Relaxed structures: Ti3C2Si

In Ti3C2Si, one C atom in 16 was replaced by N, O or P. All runs used one cell of 48 atoms, in which the atoms and the lattice relaxed.

N substituting for C in Ti3C2Si (P63/mmc), 1 in 16, relaxed in r2SCAN:
{"group": "P3m1", "cell": {"a": 6.123, "c": 17.68}, "sites": [["C", "1a", 0, 0, 0.0725], ["C", "1c", "2/3", "1/3", 0.5718], ["C", "1c", "2/3", "1/3", 0.9276], ["C", "3d", 0.1663, 0.3327, 0.5719], ["C", "3d", 0.1667, 0.3333, 0.9276], ["C", "3d", 0.5001, 0.0002, 0.0726], ["C", "3d", 0.5002, 0.0003, 0.4276], ["N", "1a", 0, 0, 0.4279], ["Si", "1b", "1/3", "2/3", 0.2505], ["Si", "1b", "1/3", "2/3", 0.7498], ["Si", "3d", 0.3305, 0.1652, 0.2503], ["Si", "3d", 0.3333, 0.1667, 0.7498], ["Ti", "1a", 0, 0, 0.6349], ["Ti", "1a", 0, 0, 0.8649], ["Ti", "1b", "1/3", "2/3", 0.0001], ["Ti", "1b", "1/3", "2/3", 0.4998], ["Ti", "1c", "2/3", "1/3", 0.1358], ["Ti", "1c", "2/3", "1/3", 0.3643], ["Ti", "3d", 0.1658, 0.3316, 0.3656], ["Ti", "3d", 0.1667, 0.3333, 0.1352], ["Ti", "3d", 0.3335, 0.1667, 0.0002], ["Ti", "3d", 0.3335, 0.1667, 0.4997], ["Ti", "3d", 0.5, 0, 0.8649], ["Ti", "3d", 0.5001, 0.0002, 0.6345]]}

N substituting for C in Ti3C2Si (P63/mmc), 1 in 16, relaxed in PBEsol:
{"group": "P3m1", "cell": {"a": 6.073, "c": 17.581}, "sites": [["C", "1a", 0, 0, 0.0722], ["C", "1c", "2/3", "1/3", 0.5715], ["C", "1c", "2/3", "1/3", 0.9279], ["C", "3d", 0.1664, 0.3327, 0.5716], ["C", "3d", 0.1667, 0.3333, 0.9279], ["C", "3d", 0.5001, 0.0002, 0.0723], ["C", "3d", 0.5001, 0.0003, 0.4279], ["N", "1a", 0, 0, 0.4282], ["Si", "1b", "1/3", "2/3", 0.2505], ["Si", "1b", "1/3", "2/3", 0.7499], ["Si", "3d", 0.3315, 0.1657, 0.2502], ["Si", "3d", "1/3", "1/6", 0.7499], ["Ti", "1a", 0, 0, 0.6348], ["Ti", "1a", 0, 0, 0.8651], ["Ti", "1b", "1/3", "2/3", 0.0001], ["Ti", "1b", "1/3", "2/3", 0.4998], ["Ti", "1c", "2/3", "1/3", 0.1355], ["Ti", "1c", "2/3", "1/3", 0.3645], ["Ti", "3d", 0.1657, 0.3314, 0.3657], ["Ti", "3d", 0.1667, 0.3334, 0.1351], ["Ti", "3d", 0.3329, 0.1665, 0.4996], ["Ti", "3d", 0.3334, 0.1667, 0.0002], ["Ti", "3d", 0.5, 0, 0.8651], ["Ti", "3d", 0.5001, 0.0003, 0.6344]]}

O substituting for C in Ti3C2Si (P63/mmc), 1 in 16, relaxed in r2SCAN:
{"group": "P3m1", "cell": {"a": 6.121, "c": 17.679}, "sites": [["C", "1a", 0, 0, 0.0724], ["C", "1c", "2/3", "1/3", 0.5718], ["C", "1c", "2/3", "1/3", 0.9276], ["C", "3d", 0.166, 0.3321, 0.5716], ["C", "3d", 0.1667, 0.3334, 0.9276], ["C", "3d", 0.5001, 0.0003, 0.0727], ["C", "3d", 0.5004, 0.0009, 0.4276], ["O", "1a", 0, 0, 0.428], ["Si", "1b", "1/3", "2/3", 0.2501], ["Si", "1b", "1/3", "2/3", 0.7501], ["Si", "3d", 0.3294, 0.1647, 0.2502], ["Si", "3d", 0.3319, 0.166, 0.7499], ["Ti", "1a", 0, 0, 0.635], ["Ti", "1a", 0, 0, 0.8649], ["Ti", "1b", "1/3", "2/3", 0.0002], ["Ti", "1b", "1/3", "2/3", 0.4998], ["Ti", "1c", "2/3", "1/3", 0.1362], ["Ti", "1c", "2/3", "1/3", 0.3636], ["Ti", "3d", 0.0007, 0.5003, 0.635], ["Ti", "3d", 0.1667, 0.3333, 0.1354], ["Ti", "3d", 0.1681, 0.3363, 0.3645], ["Ti", "3d", 0.3335, 0.1668, 0.0002], ["Ti", "3d", 0.3391, 0.1696, 0.5006], ["Ti", "3d", 0.5, 0.0001, 0.8648]]}

O substituting for C in Ti3C2Si (P63/mmc), 1 in 16, relaxed in PBEsol:
{"group": "P3m1", "cell": {"a": 6.071, "c": 17.586}, "sites": [["C", "1a", 0, 0, 0.0721], ["C", "1c", "2/3", "1/3", 0.5716], ["C", "1c", "2/3", "1/3", 0.928], ["C", "3d", 0.1661, 0.3322, 0.5714], ["C", "3d", 0.1667, 0.3334, 0.928], ["C", "3d", 0.5001, 0.0002, 0.0723], ["C", "3d", 0.5003, 0.0006, 0.4279], ["O", "1a", 0, 0, 0.4282], ["Si", "1b", "1/3", "2/3", 0.2501], ["Si", "1b", "1/3", "2/3", 0.7502], ["Si", "3d", 0.3311, 0.1655, 0.2501], ["Si", "3d", 0.3323, 0.1661, 0.75], ["Ti", "1a", 0, 0, 0.6349], ["Ti", "1a", 0, 0, 0.8651], ["Ti", "1b", "1/3", "2/3", 0.0002], ["Ti", "1b", "1/3", "2/3", 0.4998], ["Ti", "1c", "2/3", "1/3", 0.1358], ["Ti", "1c", "2/3", "1/3", 0.3639], ["Ti", "3d", 0.0005, 0.5002, 0.6347], ["Ti", "3d", 0.1667, 0.3333, 0.1352], ["Ti", "3d", 0.1677, 0.3354, 0.3648], ["Ti", "3d", 0.3335, 0.1667, 0.0002], ["Ti", "3d", 0.338, 0.169, 0.5004], ["Ti", "3d", 0.5, 0.0001, 0.865]]}

P substituting for C in Ti3C2Si (P63/mmc), 1 in 16, relaxed in r2SCAN:
{"group": "P3m1", "cell": {"a": 6.182, "c": 17.743}, "sites": [["C", "1a", 0, 0, 0.0718], ["C", "1c", "2/3", "1/3", 0.5766], ["C", "1c", "2/3", "1/3", 0.9272], ["C", "3d", 0.0007, 0.5004, 0.4281], ["C", "3d", 0.0011, 0.5005, 0.0711], ["C", "3d", 0.1668, 0.3336, 0.9273], ["C", "3d", 0.1676, 0.3353, 0.5747], ["P", "1a", 0, 0, 0.4265], ["Si", "1b", "1/3", "2/3", 0.2451], ["Si", "1b", "1/3", "2/3", 0.7517], ["Si", "3d", 0.3294, 0.1647, 0.7511], ["Si", "3d", 0.3491, 0.1746, 0.2481], ["Ti", "1a", 0, 0, 0.636], ["Ti", "1a", 0, 0, 0.8658], ["Ti", "1b", "1/3", "2/3", 0.5012], ["Ti", "1b", "1/3", "2/3", 0.9994], ["Ti", "1c", "2/3", "1/3", 0.1319], ["Ti", "1c", "2/3", "1/3", 0.3664], ["Ti", "3d", 0.0029, 0.5015, 0.6378], ["Ti", "3d", 0.1664, 0.3328, 0.1338], ["Ti", "3d", 0.1782, 0.3564, 0.3593], ["Ti", "3d", 0.3331, 0.1666, 0.9994], ["Ti", "3d", 0.3486, 0.1743, 0.5042], ["Ti", "3d", 0.5001, 0.0002, 0.8653]]}

P substituting for C in Ti3C2Si (P63/mmc), 1 in 16, relaxed in PBEsol:
{"group": "P3m1", "cell": {"a": 6.13, "c": 17.644}, "sites": [["C", "1a", 0, 0, 0.0712], ["C", "1c", "2/3", "1/3", 0.5766], ["C", "1c", "2/3", "1/3", 0.9276], ["C", "3d", 0.0005, 0.5002, 0.4283], ["C", "3d", 0.0008, 0.5004, 0.0709], ["C", "3d", 0.1668, 0.3336, 0.9276], ["C", "3d", 0.1676, 0.3351, 0.5743], ["P", "1a", 0, 0, 0.427], ["Si", "1b", "1/3", "2/3", 0.2449], ["Si", "1b", "1/3", "2/3", 0.7518], ["Si", "3d", 0.3303, 0.1651, 0.7512], ["Si", "3d", 0.3447, 0.1724, 0.248], ["Ti", "1a", 0, 0, 0.6359], ["Ti", "1a", 0, 0, 0.8659], ["Ti", "1b", "1/3", "2/3", 0.5012], ["Ti", "1b", "1/3", "2/3", 0.9994], ["Ti", "1c", "2/3", "1/3", 0.1321], ["Ti", "1c", "2/3", "1/3", 0.3661], ["Ti", "3d", 0.003, 0.5015, 0.6377], ["Ti", "3d", 0.1663, 0.3326, 0.1335], ["Ti", "3d", 0.1782, 0.3563, 0.3595], ["Ti", "3d", 0.3332, 0.1666, 0.9994], ["Ti", "3d", 0.3489, 0.1744, 0.5043], ["Ti", "3d", 0.5001, 0.0002, 0.8655]]}
